Relaxed structures: Hf2CN

Superlattices of Hf2CN and Nb2CN were built with (0001) interfaces. Each has n planes of Hf and then n of Nb, and n was varied. Indices refer to the conventional cell of the ordered crystal (R-3m). On the cubic axes of the simpler crystal in which C and N aren't told apart, (0001) is of the type {111}. Each stands free: its atoms and lattice relaxed, so the two kinds of layer share one in-plane lattice. The two pure crystals are given unstrained, in the same structure.

HfNbCN (R3m), 2 + 2 superlattice, relaxed in r2SCAN (VASP):
{"group": "R3m", "cell": {"a": 3.189, "c": 31.198}, "sites": [["C", "3a", 0, 0, 0.1243], ["C", "3a", 0, 0, 0.3742], ["Hf", "3a", 0, 0, 0.2515], ["Hf", "3a", 0, 0, 0.4986], ["N", "3a", 0, 0, 0.624], ["N", "3a", 0, 0, 0.8763], ["Nb", "3a", 0, 0, 0.0025], ["Nb", "3a", 0, 0, 0.7485]]}

HfNbCN (R3m), 2 + 2 superlattice, relaxed in PBEsol (VASP):
{"group": "R3m", "cell": {"a": 3.168, "c": 30.991}, "sites": [["C", "3a", 0, 0, 0.6258], ["C", "3a", 0, 0, 0.8762], ["Hf", "3a", 0, 0, 0.5012], ["Hf", "3a", 0, 0, 0.7484], ["N", "3a", 0, 0, 0.1238], ["N", "3a", 0, 0, 0.375], ["Nb", "3a", 0, 0, 0.2514], ["Nb", "3a", 0, 0, 0.9983]]}

HfNbCN (R3m), 4 + 4 superlattice, unstable to distortion according to a learned potential, relaxed in r2SCAN (VASP):
{"group": "R3m", "cell": {"a": 3.198, "c": 62.268}, "sites": [["C", "3a", 0, 0, 0.0631], ["C", "3a", 0, 0, 0.1857], ["C", "3a", 0, 0, 0.5633], ["C", "3a", 0, 0, 0.6882], ["Hf", "3a", 0, 0, 0.2502], ["Hf", "3a", 0, 0, 0.4986], ["Hf", "3a", 0, 0, 0.627], ["Hf", "3a", 0, 0, 0.8745], ["N", "3a", 0, 0, 0.3129], ["N", "3a", 0, 0, 0.4368], ["N", "3a", 0, 0, 0.8104], ["N", "3a", 0, 0, 0.9394], ["Nb", "3a", 0, 0, 0.002], ["Nb", "3a", 0, 0, 0.1227], ["Nb", "3a", 0, 0, 0.3751], ["Nb", "3a", 0, 0, 0.7499]]}

HfNbCN (R3m), 4 + 4 superlattice, unstable to distortion according to a learned potential, relaxed in PBEsol (VASP):
{"group": "R3m", "cell": {"a": 3.176, "c": 61.873}, "sites": [["C", "3a", 0, 0, 0.3117], ["C", "3a", 0, 0, 0.4368], ["C", "3a", 0, 0, 0.8143], ["C", "3a", 0, 0, 0.937], ["Hf", "3a", 0, 0, 0.1255], ["Hf", "3a", 0, 0, 0.3729], ["Hf", "3a", 0, 0, 0.5016], ["Hf", "3a", 0, 0, 0.7496], ["N", "3a", 0, 0, 0.0606], ["N", "3a", 0, 0, 0.1898], ["N", "3a", 0, 0, 0.5633], ["N", "3a", 0, 0, 0.6864], ["Nb", "3a", 0, 0, 0.2502], ["Nb", "3a", 0, 0, 0.6247], ["Nb", "3a", 0, 0, 0.8772], ["Nb", "3a", 0, 0, 0.9983]]}

Nb2CN (R-3m), unstable to distortion according to a learned potential, relaxed in r2SCAN (VASP):
{"group": "R-3m", "cell": {"a": 3.144, "c": 30.833}, "sites": [["C", "6c", 0, 0, 0.1242], ["N", "6c", 0, 0, 0.374], ["Nb", "3a", 0, 0, 0], ["Nb", "3b", 0, 0, 0.5], ["Nb", "6c", 0, 0, 0.2496]]}

Nb2CN (R-3m), unstable to distortion according to a learned potential, relaxed in PBEsol (VASP):
{"group": "R-3m", "cell": {"a": 3.123, "c": 30.563}, "sites": [["C", "6c", 0, 0, 0.3758], ["N", "6c", 0, 0, 0.1259], ["Nb", "3a", 0, 0, 0], ["Nb", "3b", 0, 0, 0.5], ["Nb", "6c", 0, 0, 0.25]]}
